Relaxed structures: Sc2Ni2Si

Biaxial strain was applied to Sc2Ni2Si in the (001) plane. Positive strain is tensile. Indices refer to the conventional cell of the ordered crystal (Immm). The atoms and the rest of the lattice relaxed, so that the only stress is the imposed one.

Sc2Ni2Si (Immm), relaxed in LDA (VASP):
{"group": "Immm", "cell": {"a": 3.867, "b": 4.913, "c": 7.654}, "sites": [["Ni", "4g", 0, 0.26, 0], ["Sc", "4i", 0, 0, 0.3012], ["Si", "2b", 0, 0.5, 0.5]]}

Sc2Ni2Si (Immm), relaxed in MS1 (VASP):
{"group": "Immm", "cell": {"a": 3.901, "b": 4.98, "c": 7.929}, "sites": [["Ni", "4g", 0, 0.2586, 0], ["Sc", "4i", 0, 0, 0.302], ["Si", "2b", 0, 0.5, 0.5]]}

Sc2Ni2Si (Immm), relaxed in HSE12s (our DFT code):
{"group": "Immm", "cell": {"a": 3.947, "b": 5.0, "c": 7.691}, "sites": [["Ni", "4g", 0, 0.256, 0], ["Sc", "4i", 0, 0, 0.3012], ["Si", "2b", 0, 0.5, 0.5]]}

Sc2Ni2Si (Immm), relaxed in vdW-DF2 (SIESTA):
{"group": "Immm", "cell": {"a": 4.016, "b": 5.151, "c": 7.91}, "sites": [["Ni", "4g", 0, 0.2612, 0], ["Sc", "4i", 0, 0, 0.3018], ["Si", "2b", 0, 0.5, 0.5]]}

Sc2Ni2Si (Immm), -0.75% biaxial strain in the (001) plane, relaxed in r2SCAN (our DFT code):
{"group": "Immm", "cell": {"a": 3.88, "b": 4.933, "c": 7.917}, "sites": [["Ni", "4g", 0, 0.2581, 0], ["Sc", "4i", 0, 0, 0.3027], ["Si", "2b", 0, 0.5, 0.5]]}

Sc2Ni2Si (Immm), -0.75% biaxial strain in the (001) plane, relaxed in PBEsol (our DFT code):
{"group": "Immm", "cell": {"a": 3.861, "b": 4.915, "c": 7.84}, "sites": [["Ni", "4g", 0, 0.2591, 0], ["Sc", "4i", 0, 0, 0.302], ["Si", "2b", 0, 0.5, 0.5]]}

Sc2Ni2Si (Immm), -0.75% biaxial strain in the (001) plane, relaxed in LDA (VASP):
{"group": "Immm", "cell": {"a": 3.838, "b": 4.876, "c": 7.716}, "sites": [["Ni", "4g", 0, 0.2599, 0], ["Sc", "4i", 0, 0, 0.3014], ["Si", "2b", 0, 0.5, 0.5]]}

Sc2Ni2Si (Immm), -0.75% biaxial strain in the (001) plane, relaxed in HSE12s (our DFT code):
{"group": "Immm", "cell": {"a": 3.916, "b": 4.965, "c": 7.751}, "sites": [["Ni", "4g", 0, 0.2558, 0], ["Sc", "4i", 0, 0, 0.3018], ["Si", "2b", 0, 0.5, 0.5]]}

Sc2Ni2Si (Immm), -0.75% biaxial strain in the (001) plane, relaxed in HSE06 (our DFT code):
{"group": "Immm", "cell": {"a": 3.92, "b": 4.956, "c": 7.783}, "sites": [["Ni", "4g", 0, 0.2568, 0], ["Sc", "4i", 0, 0, 0.3024], ["Si", "2b", 0, 0.5, 0.5]]}

Sc2Ni2Si (Immm), -1.5% biaxial strain in the (001) plane, relaxed in r2SCAN (our DFT code):
{"group": "Immm", "cell": {"a": 3.851, "b": 4.896, "c": 7.978}, "sites": [["Ni", "4g", 0, 0.2583, 0], ["Sc", "4i", 0, 0, 0.3029], ["Si", "2b", 0, 0.5, 0.5]]}

Sc2Ni2Si (Immm), -1.5% biaxial strain in the (001) plane, relaxed in PBEsol (our DFT code):
{"group": "Immm", "cell": {"a": 3.831, "b": 4.878, "c": 7.9}, "sites": [["Ni", "4g", 0, 0.2592, 0], ["Sc", "4i", 0, 0, 0.3021], ["Si", "2b", 0, 0.5, 0.5]]}

Sc2Ni2Si (Immm), -1.5% biaxial strain in the (001) plane, relaxed in LDA (VASP):
{"group": "Immm", "cell": {"a": 3.809, "b": 4.839, "c": 7.778}, "sites": [["Ni", "4g", 0, 0.26, 0], ["Sc", "4i", 0, 0, 0.3016], ["Si", "2b", 0, 0.5, 0.5]]}

Sc2Ni2Si (Immm), -1.5% biaxial strain in the (001) plane, relaxed in HSE12s (our DFT code):
{"group": "Immm", "cell": {"a": 3.887, "b": 4.927, "c": 7.818}, "sites": [["Ni", "4g", 0, 0.2557, 0], ["Sc", "4i", 0, 0, 0.3024], ["Si", "2b", 0, 0.5, 0.5]]}

Sc2Ni2Si (Immm), -1.5% biaxial strain in the (001) plane, relaxed in HSE06 (our DFT code):
{"group": "Immm", "cell": {"a": 3.891, "b": 4.918, "c": 7.848}, "sites": [["Ni", "4g", 0, 0.2566, 0], ["Sc", "4i", 0, 0, 0.3028], ["Si", "2b", 0, 0.5, 0.5]]}

Sc2Ni2Si (Immm), -2.25% biaxial strain in the (001) plane, relaxed in r2SCAN (our DFT code):
{"group": "Immm", "cell": {"a": 3.821, "b": 4.859, "c": 8.038}, "sites": [["Ni", "4g", 0, 0.2585, 0], ["Sc", "4i", 0, 0, 0.303], ["Si", "2b", 0, 0.5, 0.5]]}

Sc2Ni2Si (Immm), -2.25% biaxial strain in the (001) plane, relaxed in PBEsol (our DFT code):
{"group": "Immm", "cell": {"a": 3.802, "b": 4.84, "c": 7.962}, "sites": [["Ni", "4g", 0, 0.2594, 0], ["Sc", "4i", 0, 0, 0.3022], ["Si", "2b", 0, 0.5, 0.5]]}

Sc2Ni2Si (Immm), -2.25% biaxial strain in the (001) plane, relaxed in LDA (VASP):
{"group": "Immm", "cell": {"a": 3.78, "b": 4.802, "c": 7.839}, "sites": [["Ni", "4g", 0, 0.2601, 0], ["Sc", "4i", 0, 0, 0.3016], ["Si", "2b", 0, 0.5, 0.5]]}

Sc2Ni2Si (Immm), -2.25% biaxial strain in the (001) plane, relaxed in MS1 (VASP):
{"group": "Immm", "cell": {"a": 3.813, "b": 4.868, "c": 8.099}, "sites": [["Ni", "4g", 0, 0.2591, 0], ["Sc", "4i", 0, 0, 0.303], ["Si", "2b", 0, 0.5, 0.5]]}

Sc2Ni2Si (Immm), -2.25% biaxial strain in the (001) plane, relaxed in HSE12s (our DFT code):
{"group": "Immm", "cell": {"a": 3.857, "b": 4.89, "c": 7.895}, "sites": [["Ni", "4g", 0, 0.2555, 0], ["Sc", "4i", 0, 0, 0.3031], ["Si", "2b", 0, 0.5, 0.5]]}

Sc2Ni2Si (Immm), -2.25% biaxial strain in the (001) plane, relaxed in HSE06 (our DFT code):
{"group": "Immm", "cell": {"a": 3.861, "b": 4.881, "c": 7.923}, "sites": [["Ni", "4g", 0, 0.2564, 0], ["Sc", "4i", 0, 0, 0.3033], ["Si", "2b", 0, 0.5, 0.5]]}

Sc2Ni2Si (Immm), -2.25% biaxial strain in the (001) plane, relaxed in vdW-DF2 (SIESTA):
{"group": "Immm", "cell": {"a": 3.926, "b": 5.037, "c": 8.091}, "sites": [["Ni", "4g", 0, 0.2604, 0], ["Sc", "4i", 0, 0, 0.3025], ["Si", "2b", 0, 0.5, 0.5]]}

Sc2Ni2Si (Immm), -2.25% biaxial strain in the (001) plane, other dimensions held, relaxed in r2SCAN (our DFT code):
{"group": "Immm", "cell": {"a": 3.821, "b": 4.859, "c": 7.857}, "sites": [["Ni", "4g", 0, 0.2593, 0], ["Sc", "4i", 0, 0, 0.3017], ["Si", "2b", 0, 0.5, 0.5]]}

Sc2Ni2Si (Immm), -2.25% biaxial strain in the (001) plane, other dimensions held, relaxed in PBEsol (our DFT code):
{"group": "Immm", "cell": {"a": 3.802, "b": 4.84, "c": 7.78}, "sites": [["Ni", "4g", 0, 0.26, 0], ["Sc", "4i", 0, 0, 0.3011], ["Si", "2b", 0, 0.5, 0.5]]}

Sc2Ni2Si (Immm), -2.25% biaxial strain in the (001) plane, other dimensions held, relaxed in LDA (VASP):
{"group": "Immm", "cell": {"a": 3.78, "b": 4.802, "c": 7.654}, "sites": [["Ni", "4g", 0, 0.2608, 0], ["Sc", "4i", 0, 0, 0.3006], ["Si", "2b", 0, 0.5, 0.5]]}

Sc2Ni2Si (Immm), -2.25% biaxial strain in the (001) plane, other dimensions held, relaxed in HSE12s (our DFT code):
{"group": "Immm", "cell": {"a": 3.857, "b": 4.89, "c": 7.692}, "sites": [["Ni", "4g", 0, 0.2569, 0], ["Sc", "4i", 0, 0, 0.3014], ["Si", "2b", 0, 0.5, 0.5]]}

Sc2Ni2Si (Immm), -2.25% biaxial strain in the (001) plane, other dimensions held, relaxed in HSE06 (our DFT code):
{"group": "Immm", "cell": {"a": 3.861, "b": 4.881, "c": 7.726}, "sites": [["Ni", "4g", 0, 0.2577, 0], ["Sc", "4i", 0, 0, 0.3018], ["Si", "2b", 0, 0.5, 0.5]]}
